Relaxed structures: TiSi3C4

One point defect at a time was put into TiSi3C4: C vacancy (site 1 of 4); H interstitial; Cu interstitial. The perfect cell has 32 atoms. Its lattice was held, and the atoms relaxed.

A neutral C vacancy (site 1 of 4) in TiSi3C4 (R3m), 32-atom cell, spin-polarized, relaxed in PBEsol (GPAW):
{"group": "R3m", "cell": {"a": 6.256, "c": 31.176}, "sites": [["C", "3a", 0, 0, 0.2489], ["C", "3a", 0, 0, 0.5017], ["C", "3a", 0, 0, 0.755], ["C", "9b", 0.0001, 0.5, 0.5018], ["C", "9b", 0.0035, 0.5017, 0.9957], ["C", "9b", 0.0095, 0.5047, 0.754], ["C", "9b", 0.1682, 0.3365, 0.5831], ["Si", "3a", 0, 0, 0.3097], ["Si", "3a", 0, 0, 0.5632], ["Si", "3a", 0, 0, 0.815], ["Si", "9b", 0.0014, 0.5007, 0.8145], ["Si", "9b", 0.0057, 0.5029, 0.3111], ["Si", "9b", 0.1671, 0.3341, 0.8959], ["Ti", "3a", 0, 0, 0.056], ["Ti", "9b", 0.1667, 0.3334, 0.3956]]}

A neutral H interstitial in TiSi3C4 (R3m), 32-atom cell, spin-polarized, relaxed in PBEsol (GPAW):
33
Lattice="3.1278 5.4176 0 3.1278 -5.4176 0 0 -3.6117 -10.3921" pbc="T T T"
C 1.626 -6.339 -10.239
C 0.062 -3.631 -10.206
C 3.188 -3.63 -10.197
C 1.625 -0.923 -10.197
Si 3.183 -5.441 -9.636
Si 1.621 -2.73 -9.627
Si 4.752 -2.728 -9.636
Si 3.189 -0.02 -9.636
C 3.176 -5.444 -7.728
C 1.614 -2.735 -7.716
C 4.742 -2.731 -7.724
C 3.181 -0.027 -7.724
Si 3.176 -7.245 -7.124
Si 1.617 -4.544 -7.124
Si 4.739 -4.542 -7.127
Si 3.178 -1.831 -7.117
C 1.616 -4.549 -5.226
C 0.043 -1.826 -5.226
C 3.173 -1.834 -5.218
C 1.606 0.873 -5.223
Si 3.185 1.784 -4.668
Si 3.164 -3.637 -4.599
Si 1.608 -0.941 -4.599
Si 4.73 -0.935 -4.591
H 2.025 1.114 -2.845
C 3.034 1.697 -2.778
C 3.115 -3.654 -2.714
C 1.568 -0.975 -2.714
C 4.711 -0.947 -2.703
Ti 3.142 -5.464 -1.879
Ti 1.515 -2.792 -1.923
Ti 4.649 -2.71 -1.858
Ti 3.152 -0.118 -1.858

A neutral Cu interstitial in TiSi3C4 (R3m), 32-atom cell, relaxed in PBEsol (GPAW):
{"group": "R3m", "cell": {"a": 6.256, "c": 31.176}, "sites": [["C", "3a", 0, 0, 0.2486], ["C", "3a", 0, 0, 0.5023], ["C", "3a", 0, 0, 0.7525], ["C", "3a", 0, 0, 0.9954], ["C", "9b", 0.0018, 0.5009, 0.5018], ["C", "9b", 0.0051, 0.5025, 0.9946], ["C", "9b", 0.0079, 0.5039, 0.7571], ["C", "9b", 0.1672, 0.3343, 0.5812], ["Cu", "3a", 0, 0, 0.6854], ["Si", "3a", 0, 0, 0.3104], ["Si", "3a", 0, 0, 0.5625], ["Si", "3a", 0, 0, 0.8139], ["Si", "9b", 0.0013, 0.5006, 0.8163], ["Si", "9b", 0.167, 0.334, 0.8953], ["Si", "9b", 0.1732, 0.3464, 0.6409], ["Ti", "3a", 0, 0, 0.0628], ["Ti", "9b", 0.0199, 0.5099, 0.065]]}
